Relaxed structures: Sb4S3Te3

In Sb4S3Te3, every Sb atom was replaced by As or In. Each began in the structure of Sb4S3Te3, and the atoms and the lattice relaxed within its symmetry.

Sb4S3Te3 (C2/m), relaxed in PBE+D3(BJ) (VASP):
{"group": "C2/m", "cell": {"a": 19.289, "b": 4.081, "c": 7.055, "beta": 96.18}, "sites": [["S", "2a", 0, 0, 0], ["S", "4i", 0.174, 0.5, 0.8883], ["Sb", "4i", 0.0933, 0.5, 0.1712], ["Sb", "4i", 0.1023, 0, 0.7119], ["Te", "2d", 0, 0.5, 0.5], ["Te", "4i", 0.1854, 0, 0.3765]]}

As4S3Te3 (C2/m), unstable to distortion according to a learned potential, relaxed in PBE+D3(BJ) (VASP):
{"group": "C2/m", "cell": {"a": 18.646, "b": 3.833, "c": 6.624, "beta": 95.7}, "sites": [["As", "4i", 0.0907, 0.5, 0.1684], ["As", "4i", 0.0978, 0, 0.7087], ["S", "2a", 0, 0, 0], ["S", "4i", 0.1675, 0.5, 0.885], ["Te", "2d", 0, 0.5, 0.5], ["Te", "4i", 0.1796, 0, 0.3719]]}

In4S3Te3 (C2/m), unstable to distortion according to a learned potential, relaxed in PBE+D3(BJ) (VASP):
{"group": "C2/m", "cell": {"a": 18.925, "b": 3.95, "c": 7.045, "beta": 96.53}, "sites": [["In", "4i", 0.091, 0.5, 0.1743], ["In", "4i", 0.1074, 0, 0.7075], ["S", "2a", 0, 0, 0], ["S", "4i", 0.1653, 0.5, 0.8949], ["Te", "2d", 0, 0.5, 0.5], ["Te", "4i", 0.1843, 0, 0.3783]]}

As4S3Te3 (C2/m), held on the lattice of Sb4S3Te3, relaxed in PBE+D3(BJ) (VASP):
{"group": "C2/m", "cell": {"a": 19.284, "b": 4.081, "c": 7.055, "beta": 96.17}, "sites": [["As", "4i", 0.0882, 0, 0.7165], ["As", "4i", 0.0886, 0.5, 0.1714], ["S", "2a", 0, 0, 0], ["S", "4i", 0.1523, 0.5, 0.8874], ["Te", "2d", 0, 0.5, 0.5], ["Te", "4i", 0.1691, 0, 0.3761]]}
